Relaxed structures: Mg2TeO5

The amount of In in Mg2TeO5 was varied, by putting it in place of one Mg atom in cells of 48 and 16 atoms. In each cell the atoms and the lattice relaxed.

In substituting for Mg in Mg2TeO5 (C2/c), 8.33% In, relaxed in r2SCAN:
48
Lattice="2.7565 0.0073 -6.6894 5.209 -7.7864 0.0095 -5.2357 -7.8042 -0.0036" pbc="T T T"
O 1.803 -13.928 -6.392
O 1.819 -8.733 -6.366
O 1.811 -3.503 -6.403
O 4.229 -9.725 -5.735
O -1.023 -7.073 -5.735
O 4.196 -4.465 -5.727
Mg 3.515 -13.078 -5.116
In 3.54 -7.859 -5.079
Mg 3.517 -2.673 -5.122
O 2.046 -11.344 -5.011
O 2.033 -6.114 -5.035
O 2.07 -0.925 -5.015
Mg 0.619 -13.02 -4.938
Mg 0.539 -7.891 -4.894
Mg 0.638 -2.697 -4.889
O -0.109 -9.676 -4.307
O 5.187 -6.968 -4.264
O -0.1 -4.466 -4.306
O 2.333 -13.929 -3.612
O 2.277 -8.722 -3.593
O 2.276 -3.524 -3.647
Te 1.337 -10.419 -3.322
Te -3.796 -7.796 -3.325
Te 1.355 -5.187 -3.342
O 0.432 -1.614 -3.07
O 0.424 -12.08 -3.046
O 0.438 -6.852 -3.045
O 2.821 -11.117 -2.368
O -2.366 -8.56 -2.366
O 2.834 -5.929 -2.417
Mg 2.131 -12.902 -1.769
Mg 2.135 -7.694 -1.777
Mg 2.131 -2.521 -1.771
O 0.681 -14.657 -1.66
O 0.648 -9.457 -1.662
O 0.68 -4.238 -1.677
Mg -0.79 -12.936 -1.583
Mg -0.776 -7.708 -1.57
Mg -0.789 -2.483 -1.576
O -1.515 -11.163 -0.963
O -1.466 -5.923 -0.969
O 3.736 -8.495 -0.947
O 0.9 -12.089 -0.305
O 0.926 -6.837 -0.32
O 0.913 -1.658 -0.304
Te -0.042 -10.445 -0.018
Te 5.208 -7.784 0.007
Te -0.027 -5.155 -0.02

In substituting for Mg in Mg2TeO5 (C2/c), 8.33% In, relaxed in PBEsol:
48
Lattice="2.7698 0.0041 -6.7048 5.2286 -7.8136 0.0036 -5.2491 -7.8273 -0.0024" pbc="T T T"
O 1.82 -13.969 -6.411
O 1.831 -8.764 -6.388
O 1.821 -3.513 -6.419
O 4.253 -9.758 -5.751
O -1.016 -7.093 -5.741
O 4.217 -4.481 -5.736
Mg 3.532 -13.124 -5.133
In 3.556 -7.891 -5.101
Mg 3.532 -2.686 -5.135
Mg 0.631 -13.068 -4.953
O 2.063 -11.393 -5.027
O 2.041 -6.154 -5.048
O 2.076 -0.945 -5.027
Mg 0.554 -7.915 -4.905
Mg 0.648 -2.708 -4.898
O -0.101 -9.706 -4.322
O 5.195 -6.991 -4.277
O -0.097 -4.479 -4.32
O 2.291 -3.532 -3.655
O 2.339 -13.968 -3.63
O 2.29 -8.746 -3.605
Te 1.349 -10.453 -3.335
Te -3.807 -7.822 -3.331
Te 1.364 -5.205 -3.348
O 0.433 -12.122 -3.058
O 0.446 -6.883 -3.051
O 0.437 -1.63 -3.074
O 2.839 -11.156 -2.378
O -2.366 -8.588 -2.369
O 2.849 -5.951 -2.418
Mg 2.141 -12.944 -1.78
Mg 2.146 -7.719 -1.784
Mg 2.138 -2.529 -1.777
O 0.691 -14.69 -1.668
O 0.658 -9.477 -1.669
O 0.685 -4.238 -1.681
Mg -0.784 -12.977 -1.589
Mg -0.772 -7.73 -1.577
Mg -0.786 -2.491 -1.577
O -1.514 -11.201 -0.972
O 3.75 -8.528 -0.959
O -1.47 -5.945 -0.978
O 0.91 -12.128 -0.309
O 0.931 -6.867 -0.324
O 0.919 -1.668 -0.302
Te -0.037 -10.477 -0.023
Te 5.228 -7.811 0.002
Te -0.026 -5.173 -0.019

In substituting for Mg in Mg2TeO5 (C2/c), 25% In, relaxed in r2SCAN:
16
Lattice="0.0136 -5.2778 -0.0278 -5.3003 2.6525 0.0058 2.7921 -0.043 -6.7911" pbc="T T T"
O 1.872 -3.663 -6.491
O -1.029 -2.015 -5.841
O 2.081 -1.01 -5.188
In -1.696 -0.102 -5.199
Mg 0.63 -2.725 -4.957
O -0.089 0.804 -4.353
O -2.943 -0.87 -3.671
Te -3.869 -2.664 -3.361
O 0.43 -1.729 -3.112
O -2.362 -3.419 -2.406
Mg -3.105 0.085 -1.83
O -4.602 -1.674 -1.656
Mg -0.77 -2.554 -1.626
O -1.487 -0.748 -1.008
O -4.374 0.973 -0.371
Te -0.039 -0.016 -0.04

In substituting for Mg in Mg2TeO5 (C2/c), 25% In, relaxed in PBEsol:
16
Lattice="0.0137 -5.2919 -0.0267 -5.3128 2.6597 0.0085 2.8029 -0.0418 -6.7995" pbc="T T T"
O 1.875 -3.659 -6.5
O -1.022 -2.013 -5.837
O 2.085 -1.011 -5.178
In -1.698 -0.102 -5.206
Mg 0.639 -2.734 -4.961
O -0.087 0.805 -4.359
O -2.952 -0.878 -3.678
Te -3.889 2.617 -3.339
O 0.44 -1.74 -3.112
O -2.364 -3.432 -2.41
Mg -3.116 0.085 -1.832
O -4.609 -1.664 -1.659
Mg -0.77 -2.56 -1.626
O -1.494 -0.754 -1.011
O -4.383 0.971 -0.364
Te -0.039 -0.011 -0.04
